Relaxed structures: Ga6Al2NP7

Biaxial strain was applied to Ga6Al2NP7 in the (100) plane. Positive strain is tensile. Indices refer to the conventional cell of the ordered crystal (Pm). The atoms and the rest of the lattice relaxed, so that the only stress is the imposed one.

Ga6Al2NP7 (Pm), -1.6% biaxial strain in the (100) plane, relaxed in PBE (Quantum ESPRESSO):
{"group": "Pm", "cell": {"a": 9.181, "b": 3.756, "c": 9.359, "beta": 108.89}, "sites": [["Al", "1a", 0.2593, 0, 0.7482], ["Al", "1b", 0.3658, 0.5, 0.1176], ["Ga", "1a", 0.5011, 0, 0.5029], ["Ga", "1a", 0.7477, 0, 0.2616], ["Ga", "1a", 0.9715, 0, 0.9723], ["Ga", "1b", 0.1168, 0.5, 0.366], ["Ga", "1b", 0.659, 0.5, 0.8794], ["Ga", "1b", 0.8787, 0.5, 0.6599], ["N", "1b", 0.8752, 0.5, 0.8744], ["P", "1a", 0.234, 0, 0.989], ["P", "1a", 0.5183, 0, 0.7582], ["P", "1a", 0.7587, 0, 0.5181], ["P", "1a", 0.9899, 0, 0.2331], ["P", "1b", 0.1255, 0.5, 0.6232], ["P", "1b", 0.374, 0.5, 0.3718], ["P", "1b", 0.6246, 0.5, 0.1242]]}

Ga6Al2NP7 (Pm), -0.8% biaxial strain in the (100) plane, relaxed in PBE (Quantum ESPRESSO):
{"group": "Pm", "cell": {"a": 9.255, "b": 3.787, "c": 9.338, "beta": 109.33}, "sites": [["Al", "1a", 0.2595, 0, 0.748], ["Al", "1b", 0.3661, 0.5, 0.117], ["Ga", "1a", 0.5012, 0, 0.5024], ["Ga", "1a", 0.7477, 0, 0.261], ["Ga", "1a", 0.9718, 0, 0.9725], ["Ga", "1b", 0.1172, 0.5, 0.3659], ["Ga", "1b", 0.6595, 0.5, 0.8788], ["Ga", "1b", 0.8787, 0.5, 0.6595], ["N", "1b", 0.8749, 0.5, 0.8744], ["P", "1a", 0.2339, 0, 0.9894], ["P", "1a", 0.5182, 0, 0.7587], ["P", "1a", 0.7582, 0, 0.5183], ["P", "1a", 0.9895, 0, 0.2338], ["P", "1b", 0.1254, 0.5, 0.6239], ["P", "1b", 0.3737, 0.5, 0.372], ["P", "1b", 0.6245, 0.5, 0.1242]]}

Ga6Al2NP7 (Pm), +0.8% biaxial strain in the (100) plane, relaxed in PBE (Quantum ESPRESSO):
{"group": "Pm", "cell": {"a": 9.3, "b": 3.848, "c": 9.404, "beta": 110.19}, "sites": [["Al", "1a", 0.7477, 0, 0.2598], ["Al", "1b", 0.1161, 0.5, 0.3666], ["Ga", "1a", 0.2599, 0, 0.7478], ["Ga", "1a", 0.5016, 0, 0.5014], ["Ga", "1a", 0.9728, 0, 0.9723], ["Ga", "1b", 0.3656, 0.5, 0.1179], ["Ga", "1b", 0.6586, 0.5, 0.8784], ["Ga", "1b", 0.8778, 0.5, 0.6603], ["N", "1b", 0.8744, 0.5, 0.8743], ["P", "1a", 0.2352, 0, 0.989], ["P", "1a", 0.5187, 0, 0.7573], ["P", "1a", 0.7595, 0, 0.5181], ["P", "1a", 0.9902, 0, 0.2338], ["P", "1b", 0.1244, 0.5, 0.6243], ["P", "1b", 0.3723, 0.5, 0.3731], ["P", "1b", 0.6252, 0.5, 0.1255]]}

Ga6Al2NP7 (Pm), +1.6% biaxial strain in the (100) plane, relaxed in PBE (Quantum ESPRESSO):
{"group": "Pm", "cell": {"a": 9.283, "b": 3.879, "c": 9.479, "beta": 110.61}, "sites": [["Al", "1a", 0.7475, 0, 0.26], ["Al", "1b", 0.1156, 0.5, 0.3668], ["Ga", "1a", 0.2593, 0, 0.7479], ["Ga", "1a", 0.5012, 0, 0.5015], ["Ga", "1a", 0.973, 0, 0.9725], ["Ga", "1b", 0.3654, 0.5, 0.1182], ["Ga", "1b", 0.6583, 0.5, 0.8782], ["Ga", "1b", 0.8773, 0.5, 0.6607], ["N", "1b", 0.8743, 0.5, 0.8739], ["P", "1a", 0.2359, 0, 0.9888], ["P", "1a", 0.5189, 0, 0.7569], ["P", "1a", 0.7599, 0, 0.5181], ["P", "1a", 0.9906, 0, 0.2339], ["P", "1b", 0.1244, 0.5, 0.6242], ["P", "1b", 0.3725, 0.5, 0.3729], ["P", "1b", 0.6258, 0.5, 0.1255]]}

Ga6Al2NP7 (Pm), +1.6% biaxial strain in the (100) plane, other dimensions held, relaxed in PBE (Quantum ESPRESSO):
{"group": "Pm", "cell": {"a": 9.336, "b": 3.879, "c": 9.479, "beta": 110.05}, "sites": [["Al", "1a", 0.7476, 0, 0.2595], ["Al", "1b", 0.1162, 0.5, 0.3669], ["Ga", "1a", 0.2593, 0, 0.7479], ["Ga", "1a", 0.5014, 0, 0.5014], ["Ga", "1a", 0.9733, 0, 0.9729], ["Ga", "1b", 0.3659, 0.5, 0.1183], ["Ga", "1b", 0.6582, 0.5, 0.8777], ["Ga", "1b", 0.8771, 0.5, 0.66], ["N", "1b", 0.8738, 0.5, 0.8735], ["P", "1a", 0.236, 0, 0.9894], ["P", "1a", 0.5185, 0, 0.7569], ["P", "1a", 0.7593, 0, 0.5177], ["P", "1a", 0.9907, 0, 0.2346], ["P", "1b", 0.1245, 0.5, 0.6246], ["P", "1b", 0.3725, 0.5, 0.3732], ["P", "1b", 0.6258, 0.5, 0.1255]]}
